Relaxed structures: Gd

Films of Gd with (0001) faces were cut to different thicknesses. Each has the bulk's composition, and bare surfaces. The in-plane lattice was held at the bulk's, and all atoms relaxed.

The (0001) surface of Gd (P63/mmc), 5.8 Å film, spin-polarized, relaxed in PBE (VASP):
2
Lattice="3.6435 0 0 -1.8218 3.1554 0 0 0 15.9139" pbc="T T F"
Gd 0 2.104 6.614
Gd 1.822 1.052 9.3

The (0001) surface of Gd (P63/mmc), 8.7 Å film, spin-polarized, relaxed in PBE (VASP):
3
Lattice="3.6435 0 0 -1.8218 3.1554 0 0 0 18.8279" pbc="T T F"
Gd 0 2.104 6.585
Gd 1.822 1.052 9.414
Gd 0 2.104 12.243
